Nb2TiSe6 (C2/m)

Nb2TiSe6 was built from Nb2MoSe6 (C2/m) by replacing Mo by Ti.

How was it computed?
The geometry is from r2SCAN+D3(BJ) (500 eV cutoff) under symmetry constraints. Values from the hybrid HSE06+D3(BJ) and rVV10 follow a separate relaxation.

Computing times, on virtual CPUs of a shared Intel Xeon server
Method | k-points | One run
r2SCAN+D3(BJ) | 10×5×10 | 3.9 min on 4 CPUs
rVV10 | 10×5×10 | 2.8 min on 2 CPUs
HSE06+D3(BJ) | 10×5×10 | 2.8 min on 16 CPUs
One run is the wall time to compute the 9-atom cell from scratch, at fixed geometry with those k-points, plus any analysis of its bands, orbitals and charges, which differs between methods.

HSE06+D3(BJ): In tests on layered crystals, this functional made a layer's own lattice about 1% too small, and put the layers about 3% too close. HSE06+D3(BJ) tends to make a metal's bands too wide and its moments too large, so a GGA is often nearer to measurement. The density of states is a broadened average over interpolated bands, and can be 20% or more from the value at the Fermi level itself.

Where are the atoms?
data_Nb2TiSe6
_symmetry_space_group_name_H-M 'C2/m'
_symmetry_Int_Tables_number 12
_cell_length_a 16.171
_cell_length_b 3.493
_cell_length_c 7.553
_cell_angle_alpha 90
_cell_angle_beta 108.95
_cell_angle_gamma 90
loop_
_atom_site_label
_atom_site_fract_x
_atom_site_fract_y
_atom_site_fract_z
Se1 0.1664 0 0.0819
Se2 0.1641 0 0.5894
Se3 0.4987 0 0.2443
Nb1 0.3319 0 0.6623
Ti1 0 0 0

What does the calculation predict?
Method | Formation energy (eV/atom) | Volume per atom (Å³) | Density of states at E_F (states/eV per atom)
r2SCAN+D3(BJ) | −1.058 | 22.42 | 0.54
HSE06+D3(BJ) | −1.017 | 20.62 | 0.43
rVV10 | −0.865 | 23.16 | 0.61

It has no band gap in r2SCAN+D3(BJ), and the states at the Fermi level are mainly Nb d and Se p. It has none in HSE06+D3(BJ) either. The tight-binding model GFN1-xTB has no result, as it relaxes the crystal to another structure.